Relaxed structures: Pd4Au3Ag2In3

In Pd4Au3Ag2In3, every In atom was replaced by Cd or Sn. Each began in the structure of Pd4Au3Ag2In3, and the atoms and the lattice relaxed within its symmetry.

Pd4Au3Ag2Cd3 (P-3m1), unstable to distortion according to a learned potential, relaxed in PBEsol (VASP):
{"group": "P-3m1", "cell": {"a": 4.545, "c": 11.116}, "sites": [["Ag", "2d", "1/3", "2/3", 0.0837], ["Au", "1a", 0, 0, 0], ["Au", "2d", "1/3", "2/3", 0.3337], ["Cd", "1b", 0, 0, 0.5], ["Cd", "2d", "1/3", "2/3", 0.8254], ["Pd", "2c", 0, 0, 0.2524], ["Pd", "2d", "1/3", "2/3", 0.5796]]}

Pd4Au3Ag2Cd3 (P-3m1), held on the lattice of Pd4Au3Ag2In3, relaxed in r2SCAN (VASP):
{"group": "P-3m1", "cell": {"a": 4.598, "c": 11.341}, "sites": [["Ag", "2d", "1/3", "2/3", 0.0835], ["Au", "1a", 0, 0, 0], ["Au", "2d", "1/3", "2/3", 0.3337], ["Cd", "1b", 0, 0, 0.5], ["Cd", "2d", "1/3", "2/3", 0.8228], ["Pd", "2c", 0, 0, 0.2517], ["Pd", "2d", "1/3", "2/3", 0.5784]]}

Pd4Au3Ag2Cd3 (P-3m1), held on the lattice of Pd4Au3Ag2In3, relaxed in PBEsol (VASP):
{"group": "P-3m1", "cell": {"a": 4.555, "c": 11.225}, "sites": [["Ag", "2d", "1/3", "2/3", 0.0841], ["Au", "1a", 0, 0, 0], ["Au", "2d", "1/3", "2/3", 0.334], ["Cd", "1b", 0, 0, 0.5], ["Cd", "2d", "1/3", "2/3", 0.8247], ["Pd", "2c", 0, 0, 0.2524], ["Pd", "2d", "1/3", "2/3", 0.5793]]}
